Crystal record: CaInAlF6 (P312)

The starting structure is a calculated one from the Alexandria database (agm005072518).

We optimised the atoms and lattice with plane-wave r2SCAN in VASP, keeping the symmetry. We then ran the hybrid HSE06 (VASP) on the result. For comparison we relaxed it with PBEsol (GPAW).

Computing times, on virtual CPUs of a shared Intel Xeon server
Method | k-points | One run
r2SCAN (VASP) | 5×5×5 | not given
PBEsol (GPAW) | 5×5×5 | 1.7 min on 2 CPUs
MS2 (VASP) | 5×5×5 | not given
rMS-RPBEl (VASP) | 5×5×5 | not given
DD-r2SCANH (VASP) | 3×3×3 | not given
HSE06 (VASP) | 3×3×3 | not given
HSE06+BSE (VASP) | 5×5×5 | not given
One run is the wall time to compute the 9-atom cell from scratch, at fixed geometry with those k-points, plus any analysis of its bands, orbitals and charges, which differs between methods. One run of DD-r2SCANH (VASP) leaves out the run for its permittivity. The time of a method with +BSE in its name includes its semilocal bands and screening, but not the run whose gap it borrows.

The crystal is trigonal (P312). Its primitive cell in extended XYZ format, in Å:
9
Lattice="5.5892 0 0 -2.7946 4.8404 0 0 0 5.5806" pbc="T T T"
F 1.982 0.353 4.549
F 4.292 1.54 4.549
F 2.11 2.947 4.549
F 3.48 2.947 1.031
F 3.607 0.353 1.031
F 1.297 1.54 1.031
Al 2.795 1.613 0
Ca 0 0 0
In 0 3.227 2.79

Ca has 6 F at 2.26 Å; Al has 6 F at 1.82 Å; In has 6 F at 2.76 Å.

Property | r2SCAN | HSE06 | PBEsol
Band gap (eV) | 4.35 | 5.08 | 4.08
Formation energy (eV/atom) | −3.485 | n/a | −3.187
Volume per atom (Å³) | 16.78 | n/a | 16.71
Bulk modulus (GPa) | 37 | n/a | 34
Harmonic-mean electron mass (m_e) | 0.916 | n/a | 0.894
Harmonic-mean hole mass (m_e) | 1.76 | n/a | 1.59

In r2SCAN the gap is indirect; the valence edge is mainly In s and F p. The hybrid DD-r2SCANH in the program VASP disagrees on the band gap, giving 7.00 eV. rMS-RPBEl in the program VASP disagrees on the volume per atom, giving 18.52 Å³. Excitons were added by the Bethe-Salpeter equation (HSE06+BSE, in VASP), on PBEsol bands moved rigidly to the gap of HSE06. In tests, such excitons' binding energies lay up to 35% above those of published calculations. The ions are held still. In a polar crystal their screening weakens the real binding, at times severalfold if it is well under 1 eV. The equation's k-mesh and limited bands can put its refractive index 5% off, or 10% near the absorption edge. HSE06's gap is often 1 to 3 eV too narrow in a wide-gap crystal, and about 1 eV in a thin film, which puts the excitons too low by as much, and an index up to 15% too high. In HSE06+BSE, the lowest direct exciton's binding energy is 1.24 eV, the lowest bright exciton's energy is 4.00 eV and the mean refractive index at 589 nm is 1.75. The binding energy counts from the smallest direct gap, and that exciton is bright.

At 0 K, PBEsol finds no imaginary vibration at the zone centre, though the machine-learned potential PET-MAD-S 1.6 finds it unstable, with imaginary vibration in a supercell of 72 atoms (down to 32i cm⁻¹).